Relaxed structures: AgIn5

In AgIn5, one In atom in 20 (site 3 of 3) was replaced by Mg or Cd. All runs used one cell of 24 atoms, in which the atoms and the lattice relaxed.

AgIn5 (P4/mmm), relaxed in r2SCAN:
{"group": "P4/mmm", "cell": {"a": 3.284, "c": 13.536}, "sites": [["Ag", "1a", 0, 0, 0], ["In", "1d", 0.5, 0.5, 0.5], ["In", "2g", 0, 0, 0.3215], ["In", "2h", 0.5, 0.5, 0.1421]]}

AgIn5 (P4/mmm), relaxed in PBEsol:
{"group": "P4/mmm", "cell": {"a": 3.259, "c": 13.36}, "sites": [["Ag", "1a", 0, 0, 0], ["In", "1d", 0.5, 0.5, 0.5], ["In", "2g", 0, 0, 0.321], ["In", "2h", 0.5, 0.5, 0.141]]}

AgIn5 (P4/mmm), relaxed in HSE06:
{"group": "P4/mmm", "cell": {"a": 3.308, "c": 13.57}, "sites": [["Ag", "1a", 0, 0, 0], ["In", "1d", 0.5, 0.5, 0.5], ["In", "2g", 0, 0, 0.3216], ["In", "2h", 0.5, 0.5, 0.1428]]}

AgIn5 (P4/mmm), relaxed in HSE12s:
{"group": "P4/mmm", "cell": {"a": 3.308, "c": 13.583}, "sites": [["Ag", "1a", 0, 0, 0], ["In", "1d", 0.5, 0.5, 0.5], ["In", "2g", 0, 0, 0.322], ["In", "2h", 0.5, 0.5, 0.1437]]}

Mg substituting for In (site 3 of 3) in AgIn5 (P4/mmm), 1 in 20, relaxed in r2SCAN:
{"group": "I4mm", "cell": {"a": 6.474, "c": 27.541}, "sites": [["Ag", "8c", 0.2321, 0.2321, 0.2519], ["In", "2a", 0, 0, 0.001], ["In", "2a", 0, 0, 0.1745], ["In", "2a", 0, 0, 0.4968], ["In", "2a", 0, 0, 0.686], ["In", "2a", 0, 0, 0.8156], ["In", "4b", 0, 0.5, 0.1797], ["In", "4b", 0, 0.5, 0.3202], ["In", "4b", 0, 0.5, 0.4991], ["In", "8c", 0.2457, 0.2457, 0.5899], ["In", "8c", 0.2466, 0.2466, 0.9086], ["Mg", "2a", 0, 0, 0.3264]]}

Mg substituting for In (site 3 of 3) in AgIn5 (P4/mmm), 1 in 20, relaxed in PBEsol:
{"group": "I4mm", "cell": {"a": 6.525, "c": 26.41}, "sites": [["Ag", "8c", 0.2305, 0.2305, 0.2515], ["In", "2a", 0, 0, 0.0012], ["In", "2a", 0, 0, 0.174], ["In", "2a", 0, 0, 0.4975], ["In", "2a", 0, 0, 0.6862], ["In", "2a", 0, 0, 0.8148], ["In", "4b", 0, 0.5, 0.1802], ["In", "4b", 0, 0.5, 0.3199], ["In", "4b", 0, 0.5, 0.4991], ["In", "8c", 0.2452, 0.2452, 0.5899], ["In", "8c", 0.2466, 0.2466, 0.909], ["Mg", "2a", 0, 0, 0.326]]}

Mg substituting for In (site 3 of 3) in AgIn5 (P4/mmm), 1 in 20, relaxed in HSE06:
{"group": "I4mm", "cell": {"a": 6.558, "c": 27.317}, "sites": [["Ag", "8c", 0.2333, 0.2333, 0.2517], ["In", "2a", 0, 0, 0.0008], ["In", "2a", 0, 0, 0.1746], ["In", "2a", 0, 0, 0.4974], ["In", "2a", 0, 0, 0.6848], ["In", "2a", 0, 0, 0.8166], ["In", "4b", 0, 0.5, 0.1792], ["In", "4b", 0, 0.5, 0.3207], ["In", "4b", 0, 0.5, 0.4991], ["In", "8c", 0.2464, 0.2464, 0.5898], ["In", "8c", 0.2476, 0.2476, 0.909], ["Mg", "2a", 0, 0, 0.3256]]}

Cd substituting for In (site 3 of 3) in AgIn5 (P4/mmm), 1 in 20, relaxed in r2SCAN:
{"group": "I4mm", "cell": {"a": 6.535, "c": 27.159}, "sites": [["Ag", "8c", 0.2363, 0.2363, 0.2509], ["Cd", "2a", 0, 0, 0.3249], ["In", "2a", 0, 0, 0.0016], ["In", "2a", 0, 0, 0.1748], ["In", "2a", 0, 0, 0.4978], ["In", "2a", 0, 0, 0.6842], ["In", "2a", 0, 0, 0.8168], ["In", "4b", 0, 0.5, 0.1791], ["In", "4b", 0, 0.5, 0.3213], ["In", "4b", 0, 0.5, 0.4993], ["In", "8c", 0.2467, 0.2467, 0.5896], ["In", "8c", 0.2476, 0.2476, 0.9097]]}

Cd substituting for In (site 3 of 3) in AgIn5 (P4/mmm), 1 in 20, relaxed in PBEsol:
{"group": "I4mm", "cell": {"a": 6.53, "c": 26.451}, "sites": [["Ag", "8c", 0.2347, 0.2347, 0.2509], ["Cd", "2a", 0, 0, 0.3256], ["In", "2a", 0, 0, 0.0015], ["In", "2a", 0, 0, 0.1747], ["In", "2a", 0, 0, 0.4981], ["In", "2a", 0, 0, 0.6851], ["In", "2a", 0, 0, 0.8159], ["In", "4b", 0, 0.5, 0.1799], ["In", "4b", 0, 0.5, 0.3205], ["In", "4b", 0, 0.5, 0.4991], ["In", "8c", 0.2459, 0.2459, 0.5898], ["In", "8c", 0.2474, 0.2474, 0.9093]]}

Cd substituting for In (site 3 of 3) in AgIn5 (P4/mmm), 1 in 20, relaxed in HSE06:
{"group": "I4mm", "cell": {"a": 6.634, "c": 26.826}, "sites": [["Ag", "8c", 0.238, 0.238, 0.2509], ["Cd", "2a", 0, 0, 0.3248], ["In", "2a", 0, 0, 0.0009], ["In", "2a", 0, 0, 0.1751], ["In", "2a", 0, 0, 0.4987], ["In", "2a", 0, 0, 0.6832], ["In", "2a", 0, 0, 0.8179], ["In", "4b", 0, 0.5, 0.1789], ["In", "4b", 0, 0.5, 0.3214], ["In", "4b", 0, 0.5, 0.4991], ["In", "8c", 0.2468, 0.2468, 0.5896], ["In", "8c", 0.2483, 0.2483, 0.9097]]}

Cd substituting for In (site 3 of 3) in AgIn5 (P4/mmm), 1 in 20, relaxed in HSE12s:
{"group": "I4mm", "cell": {"a": 6.585, "c": 27.233}, "sites": [["Ag", "8c", 0.2406, 0.2406, 0.2508], ["Cd", "2a", 0, 0, 0.3241], ["In", "2a", 0, 0, 0.0005], ["In", "2a", 0, 0, 0.1755], ["In", "2a", 0, 0, 0.4987], ["In", "2a", 0, 0, 0.6818], ["In", "2a", 0, 0, 0.8192], ["In", "4b", 0, 0.5, 0.1783], ["In", "4b", 0, 0.5, 0.3219], ["In", "4b", 0, 0.5, 0.4994], ["In", "8c", 0.2478, 0.2478, 0.5894], ["In", "8c", 0.2488, 0.2488, 0.9099]]}
